InGa5P6 (Pmm2)

The starting structure is that of GaP (F-43m), with 1/6 of the Ga replaced by In in one ordered arrangement.

Method
Structure relaxed by PBEsol in the program VASP. Also run on that structure: the hybrid HSE06@PBE (GPAW). Relaxed separately: the machine-learned potential PET-OMat-S.

Computing times, on virtual CPUs of a shared Intel Xeon server
Method | k-points | One run
PBEsol (VASP) | 6×2×5 | not given
r2SCAN (GPAW) | 6×2×5 | 5.8 min on 4 CPUs
HSE06@PBE (GPAW) | 4×1×3 | 62 s on 2 CPUs
PET-OMat-S | n/a | under 1 s on 1 CPU
One run is the wall time to compute the 12-atom cell from scratch, at fixed geometry with those k-points, plus any analysis of its bands, orbitals and charges, which differs between methods.

The formation energy's elemental references include orthorhombic P. The hardness isn't simulated, but is estimated as 0.151 times the shear modulus, by Teter's empirical rule. In tests on known covalent crystals, that was typically within 20% of the measured hardness, and at times 50% off. It leaves out the hardening of real samples by alloying, dopants and other defects.

Structure
The crystal is orthorhombic, Pmm2 (No. 25), with a = 3.893 Å, b = 11.707 Å, c = 5.504 Å. Its sites are P 2h (1/2, 0.1639, 0.245), 1a (0, 0, 0.745), 2g (0, 0.3219, 0.742), 1d (1/2, 1/2, 0.284); Ga 2g (0, 0.1619, 0.999), 1c (1/2, 0, 0.498), 2h (1/2, 0.3264, 0.501); In 1b (0, 1/2, 0.000).

Stability
At 0 K, PBEsol finds no imaginary vibration at the zone centre.

Properties
Band gap (eV): PBEsol gives 1.34, HSE06@PBE gives 2.14
Formation energy (eV/atom): PBEsol gives −0.358, PET-OMat-S gives −0.379
Volume per atom (Å³): PBEsol gives 20.90, PET-OMat-S gives 21.73
Bulk modulus (GPa): PBEsol gives 82, PET-OMat-S gives 72
Vickers hardness estimate (GPa): PBEsol gives 7.3, PET-OMat-S gives 6.7

In PBEsol the gap is nearly direct; the valence edge is mainly P p; the conduction edge is mainly Ga s and P s.